Relaxed structures: K3NaP2O6F2

One point defect at a time was put into K3NaP2O6F2: K vacancy (6-fold site); Na-on-K antisite (20-fold site); Li interstitial. The perfect cell has 28 atoms. Its lattice was held, and the atoms relaxed.

A neutral K vacancy (6-fold site) in K3NaP2O6F2 (P-3m1), 28-atom cell, spin-polarized, relaxed in r2SCAN:
{"group": "P-3m1", "cell": {"a": 5.731, "c": 14.703}, "sites": [["F", "2d", "1/3", "2/3", 0.022], ["F", "2d", "1/3", "2/3", 0.5108], ["K", "1b", 0, 0, 0.5], ["K", "2d", "1/3", "2/3", 0.3362], ["K", "2d", "1/3", "2/3", 0.8449], ["Na", "2c", 0, 0, 0.2518], ["O", "6i", 0.1856, 0.3712, 0.6456], ["O", "6i", 0.1874, 0.3748, 0.1582], ["P", "2d", "1/3", "2/3", 0.1299], ["P", "2d", "1/3", "2/3", 0.6216]]}

A neutral K vacancy (6-fold site) in K3NaP2O6F2 (P-3m1), 28-atom cell, spin-polarized, relaxed in PBEsol:
{"group": "P-3m1", "cell": {"a": 5.741, "c": 14.738}, "sites": [["F", "2d", "1/3", "2/3", 0.023], ["F", "2d", "1/3", "2/3", 0.5098], ["K", "1b", 0, 0, 0.5], ["K", "2d", "1/3", "2/3", 0.3362], ["K", "2d", "1/3", "2/3", 0.8464], ["Na", "2c", 0, 0, 0.2523], ["O", "6i", 0.185, 0.37, 0.6448], ["O", "6i", 0.1868, 0.3737, 0.1596], ["P", "2d", "1/3", "2/3", 0.1314], ["P", "2d", "1/3", "2/3", 0.6209]]}

A neutral K vacancy (6-fold site) in K3NaP2O6F2 (P-3m1), 28-atom cell, spin-polarized, relaxed in r2SCAN+D3(BJ):
{"group": "P-3m1", "cell": {"a": 5.687, "c": 14.596}, "sites": [["F", "2d", "1/3", "2/3", 0.0193], ["F", "2d", "1/3", "2/3", 0.5099], ["K", "1b", 0, 0, 0.5], ["K", "2d", "1/3", "2/3", 0.3351], ["K", "2d", "1/3", "2/3", 0.8429], ["Na", "2c", 0, 0, 0.2515], ["O", "6i", 0.1846, 0.3693, 0.6457], ["O", "6i", 0.1864, 0.3728, 0.1566], ["P", "2d", "1/3", "2/3", 0.1279], ["P", "2d", "1/3", "2/3", 0.6214]]}

A neutral Na-on-K antisite (20-fold site) in K3NaP2O6F2 (P-3m1), 28-atom cell, relaxed in r2SCAN:
28
Lattice="2.8653 -4.9628 0 2.8653 4.9628 0 0 0 14.7034" pbc="T T T"
K 5.488 0.049 0.051
F 2.894 1.856 0.22
P 2.711 1.721 1.835
O 1.729 0.582 1.993
O 2.187 3.079 2.248
Na 2.667 -1.578 2.345
O 4.119 1.419 2.31
Na 0.048 -0.027 3.655
O 1.936 -1.089 4.676
K 3.069 1.598 4.965
O 3.167 -3.228 5.271
P 3.066 -1.733 5.447
O 4.368 -0.973 5.402
F 2.586 -1.575 7.015
K 0.197 -0.039 7.417
F 2.719 1.696 7.59
P 2.923 1.63 9.205
O 4.222 0.885 9.385
O 2.96 3.082 9.62
O 1.696 0.885 9.68
K 2.929 -1.681 9.758
Na 5.688 0.007 11.096
K 2.718 1.695 12.341
O 2.69 -3.067 12.548
O 3.963 -0.875 12.513
O 1.434 -0.865 12.761
P 2.725 -1.616 12.967
F 2.894 -1.686 14.592

A neutral Na-on-K antisite (20-fold site) in K3NaP2O6F2 (P-3m1), 28-atom cell, relaxed in PBEsol:
28
Lattice="2.8707 -4.9722 0 2.8707 4.9722 0 0 0 14.7376" pbc="T T T"
K 5.492 0.052 0.044
F 2.914 1.853 0.222
P 2.704 1.719 1.844
O 1.713 0.576 1.985
O 2.173 3.086 2.249
O 4.114 1.415 2.34
Na 2.665 -1.583 2.354
Na 0.05 -0.032 3.667
O 1.963 -1.104 4.662
K 3.086 1.599 4.984
O 3.196 -3.247 5.303
O 4.399 -0.975 5.429
P 3.089 -1.741 5.461
F 2.582 -1.564 7.027
K 0.191 -0.035 7.446
F 2.713 1.705 7.61
P 2.94 1.632 9.23
O 4.248 0.882 9.388
O 1.711 0.882 9.719
O 2.983 3.091 9.65
K 2.942 -1.683 9.775
Na 5.697 0.011 11.12
K 2.709 1.704 12.376
O 3.954 -0.866 12.513
O 2.671 -3.068 12.558
O 1.415 -0.851 12.811
P 2.716 -1.611 12.987
F 2.917 -1.693 14.614

A neutral Na-on-K antisite (20-fold site) in K3NaP2O6F2 (P-3m1), 28-atom cell, relaxed in r2SCAN+D3(BJ):
28
Lattice="2.8432 -4.9247 0 2.8432 4.9247 0 0 0 14.596" pbc="T T T"
K 5.425 0.049 0.055
F 2.886 1.859 0.208
P 2.69 1.703 1.818
O 1.705 0.567 1.956
O 2.17 3.057 2.245
Na 2.644 -1.57 2.332
O 4.094 1.39 2.297
Na 0.036 -0.017 3.619
O 1.902 -1.059 4.659
K 3.046 1.595 4.926
O 3.139 -3.201 5.219
P 3.039 -1.71 5.413
O 4.336 -0.949 5.364
F 2.571 -1.571 6.985
K 0.223 -0.044 7.35
F 2.68 1.692 7.522
P 2.91 1.612 9.132
O 4.21 0.866 9.288
O 1.69 0.866 9.618
O 2.953 3.059 9.556
K 2.92 -1.676 9.69
Na 5.646 0.004 11.013
K 2.687 1.683 12.245
O 3.93 -0.863 12.416
O 2.658 -3.051 12.452
O 1.407 -0.851 12.692
P 2.697 -1.604 12.88
F 2.885 -1.686 14.501

A neutral Li interstitial in K3NaP2O6F2 (P-3m1), 28-atom cell, relaxed in r2SCAN:
29
Lattice="2.8653 -4.9628 0 2.8653 4.9628 0 0 0 14.7034" pbc="T T T"
F 3.812 1.278 0.327
K 3.665 -2.449 1.837
O 2.294 0.1 1.885
P 3.612 0.833 1.878
O 4.862 -0.004 2.142
O 3.615 2.15 2.633
Li 1.017 -0.924 2.839
Na 5.069 0.624 4.366
O 1.197 -0.62 4.776
K 2.343 2.16 5.18
O 3.605 -0.372 5.632
O 2.474 -2.65 5.697
P 2.32 -1.153 5.659
F 1.74 -0.837 7.149
F 2.755 1.769 7.643
K 5.253 0.48 7.653
P 2.589 1.972 9.247
O 2.559 3.466 9.406
K 2.605 -1.334 9.619
O 1.296 1.268 9.562
O 3.823 1.289 9.796
Na 5.632 0.129 10.99
O 1.707 -1.05 12.163
O 4.232 -1.024 12.409
K 2.937 1.571 12.376
O 2.959 -3.22 12.618
P 2.937 -1.72 12.736
F 2.757 -1.454 14.332
K 0.29 -0.278 14.325

A neutral Li interstitial in K3NaP2O6F2 (P-3m1), 28-atom cell, relaxed in PBEsol:
29
Lattice="2.8707 -4.9722 0 2.8707 4.9722 0 0 0 14.7376" pbc="T T T"
F 3.801 1.316 0.317
K 3.687 -2.439 1.851
O 2.287 0.108 1.877
P 3.615 0.843 1.874
O 4.874 -0.003 2.122
O 3.62 2.158 2.652
Li 1.041 -0.933 2.846
Na 5.083 0.623 4.368
O 1.207 -0.644 4.774
K 2.355 2.157 5.192
O 2.509 -2.669 5.721
P 2.335 -1.164 5.672
O 3.62 -0.365 5.655
F 1.732 -0.844 7.164
K 5.239 0.476 7.677
F 2.749 1.788 7.653
P 2.561 1.98 9.263
O 2.526 3.482 9.432
K 2.58 -1.341 9.643
O 1.256 1.271 9.559
O 3.796 1.291 9.825
Na 5.639 0.129 11.019
O 1.735 -1.057 12.19
K 2.961 1.575 12.4
O 4.275 -1.023 12.472
O 3.001 -3.238 12.65
P 2.969 -1.729 12.777
F 2.766 -1.474 14.381
K 0.302 -0.275 14.353

A neutral Li interstitial in K3NaP2O6F2 (P-3m1), 28-atom cell, relaxed in r2SCAN+D3(BJ):
29
Lattice="2.8432 -4.9247 0 2.8432 4.9247 0 0 0 14.596" pbc="T T T"
F 3.794 1.283 0.331
K 3.607 -2.469 1.804
O 2.246 0.082 1.845
P 3.569 0.802 1.868
O 4.811 -0.049 2.126
O 3.583 2.105 2.649
Li 0.981 -0.926 2.818
Na 5.024 0.647 4.318
O 1.192 -0.572 4.737
K 2.328 2.182 5.149
O 2.479 -2.605 5.632
P 2.312 -1.111 5.618
O 3.591 -0.322 5.622
F 1.713 -0.837 7.106
K 5.251 0.546 7.595
F 2.72 1.722 7.592
P 2.595 1.992 9.188
O 2.564 3.488 9.285
K 2.619 -1.279 9.545
O 1.312 1.298 9.56
O 3.838 1.329 9.735
Na 5.594 0.127 10.911
O 1.658 -1.099 12.066
O 4.186 -1.076 12.237
K 2.892 1.504 12.294
O 2.913 -3.252 12.589
P 2.9 -1.75 12.632
F 2.772 -1.398 14.215
K 0.253 -0.363 14.225
